Relaxed structures: TaNi2Te3

Sheets with different numbers of layers were taken from layered TaNi2Te3, stacked as in the bulk. Each sheet stands free in vacuum, and its atoms and in-plane lattice relaxed.

TaNi2Te3 (P21/m), relaxed in r2SCAN+D3(BJ):
{"group": "P2_1/m", "cell": {"a": 7.544, "b": 3.702, "c": 10.187, "beta": 108.08}, "sites": [["Ni", "2e", 0.0408, 0.75, 0.432], ["Ni", "2e", 0.4027, 0.25, 0.9084], ["Ta", "2e", 0.2085, 0.75, 0.6998], ["Te", "2e", 0.0491, 0.25, 0.8325], ["Te", "2e", 0.2797, 0.25, 0.504], ["Te", "2e", 0.4212, 0.25, 0.1622]]}

TaNi2Te3 (P21/m), relaxed in rVV10:
{"group": "P2_1/m", "cell": {"a": 7.667, "b": 3.753, "c": 10.322, "beta": 107.95}, "sites": [["Ni", "2e", 0.0411, 0.75, 0.4317], ["Ni", "2e", 0.402, 0.25, 0.9077], ["Ta", "2e", 0.2091, 0.75, 0.7003], ["Te", "2e", 0.0478, 0.25, 0.8337], ["Te", "2e", 0.2836, 0.25, 0.5045], ["Te", "2e", 0.4194, 0.25, 0.1638]]}

TaNi2Te3 (P21/m), relaxed in r2SCAN+rVV10:
{"group": "P2_1/m", "cell": {"a": 7.598, "b": 3.703, "c": 10.23, "beta": 108.51}, "sites": [["Ni", "2e", 0.0398, 0.75, 0.4325], ["Ni", "2e", 0.4035, 0.25, 0.9085], ["Ta", "2e", 0.2092, 0.75, 0.6997], ["Te", "2e", 0.0512, 0.25, 0.8317], ["Te", "2e", 0.2783, 0.25, 0.5041], ["Te", "2e", 0.4217, 0.25, 0.1616]]}

A sheet of TaNi2Te3 (P21/m), 1 layer, relaxed in r2SCAN+D3(BJ):
12
Lattice="10.6459 0 0 0 3.6715 0 0 0 16.9882" pbc="T T F"
Te 4.617 0.918 6.549
Te 1.094 2.754 6.579
Te 8.119 2.754 6.796
Ni 3.361 2.754 7.766
Ta 5.907 2.754 8.38
Ni 8.077 0.918 8.509
Ni 10.068 2.754 8.48
Ta 1.592 0.918 8.608
Ni 4.137 0.918 9.222
Te 10.026 0.918 10.192
Te 6.405 0.918 10.41
Te 2.881 2.754 10.439

A sheet of TaNi2Te3 (P21/m), 1 layer, relaxed in rVV10:
12
Lattice="10.7914 0 0 0 3.7062 0 0 0 16.9882" pbc="T T F"
Te 4.704 0.927 6.494
Te 1.107 2.78 6.537
Te 8.233 2.78 6.742
Ni 3.409 2.78 7.749
Ta 5.996 2.78 8.372
Ni 8.183 0.927 8.507
Ni 10.21 2.78 8.481
Ta 1.605 0.927 8.616
Ni 4.193 0.927 9.239
Te 10.16 0.927 10.246
Te 6.494 0.927 10.451
Te 2.897 2.78 10.494

A sheet of TaNi2Te3 (P21/m), 1 layer, relaxed in r2SCAN+rVV10:
12
Lattice="10.6334 0 0 0 3.6709 0 0 0 16.9882" pbc="T T F"
Te 4.611 0.918 6.552
Te 1.091 2.753 6.579
Te 8.11 2.753 6.796
Ni 3.357 2.753 7.768
Ta 5.901 2.753 8.381
Ni 8.071 0.918 8.508
Ni 10.052 2.753 8.48
Ta 1.589 0.918 8.607
Ni 4.133 0.918 9.22
Te 10.013 0.918 10.192
Te 6.399 0.918 10.409
Te 2.879 2.753 10.437

A sheet of TaNi2Te3 (P21/m), 2 layers, relaxed in r2SCAN+D3(BJ):
24
Lattice="10.6342 0 0 0 3.6848 0 0 0 23.9542" pbc="T T F"
Te 4.631 0.921 6.58
Te 1.104 2.764 6.574
Te 8.106 2.764 6.823
Ni 3.37 2.764 7.781
Ta 5.906 2.764 8.419
Ni 8.076 0.921 8.531
Ni 10.062 2.764 8.479
Ta 1.601 0.921 8.593
Ni 4.145 0.921 9.254
Te 10.031 0.921 10.182
Te 6.412 0.921 10.44
Te 2.864 2.764 10.427
Te 1.483 0.921 13.527
Te 8.569 2.764 13.515
Te 4.95 2.764 13.773
Ni 0.202 2.764 14.7
Ta 2.746 2.764 15.361
Ni 6.905 2.764 15.423
Ni 4.919 0.921 15.475
Ta 9.075 0.921 15.535
Ni 0.976 0.921 16.173
Te 6.875 0.921 17.131
Te 3.243 0.921 17.38
Te 10.35 2.764 17.374

A sheet of TaNi2Te3 (P21/m), 2 layers, relaxed in rVV10:
24
Lattice="10.7917 0 0 0 3.7252 0 0 0 23.9542" pbc="T T F"
Te 4.729 0.931 6.476
Te 1.124 2.794 6.485
Te 8.233 2.794 6.725
Ni 3.427 2.794 7.713
Ta 6.005 2.794 8.363
Ni 10.221 2.794 8.434
Ni 8.193 0.931 8.484
Ta 1.621 0.931 8.551
Ni 4.208 0.931 9.219
Te 10.183 0.931 10.189
Te 6.509 0.931 10.436
Te 2.889 2.794 10.433
Te 1.522 0.931 13.521
Te 8.693 2.794 13.518
Te 5.02 2.794 13.765
Ni 0.203 2.794 14.735
Ta 2.79 2.794 15.403
Ni 4.982 0.931 15.52
Ni 7.009 2.794 15.47
Ta 9.198 0.931 15.591
Ni 0.984 0.931 16.241
Te 6.969 0.931 17.229
Te 3.288 0.931 17.469
Te 10.473 2.794 17.478

A sheet of TaNi2Te3 (P21/m), 2 layers, relaxed in r2SCAN+rVV10:
24
Lattice="10.629 0 0 0 3.6836 0 0 0 23.9542" pbc="T T F"
Te 4.613 0.921 6.554
Te 1.089 2.763 6.552
Te 8.091 2.763 6.793
Ni 3.355 2.763 7.757
Ta 5.892 2.763 8.389
Ni 8.063 0.921 8.501
Ni 10.04 2.763 8.454
Ta 1.586 0.921 8.571
Ni 4.129 0.921 9.224
Te 10.012 0.921 10.161
Te 6.398 0.921 10.411
Te 2.853 2.763 10.405
Te 1.492 0.921 13.549
Te 8.576 2.763 13.543
Te 4.962 2.763 13.794
Ni 0.215 2.763 14.73
Ta 2.758 2.763 15.384
Ni 4.934 0.921 15.5
Ni 6.91 2.763 15.453
Ta 9.082 0.921 15.565
Ni 0.99 0.921 16.197
Te 6.882 0.921 17.162
Te 3.256 0.921 17.402
Te 10.361 2.763 17.4
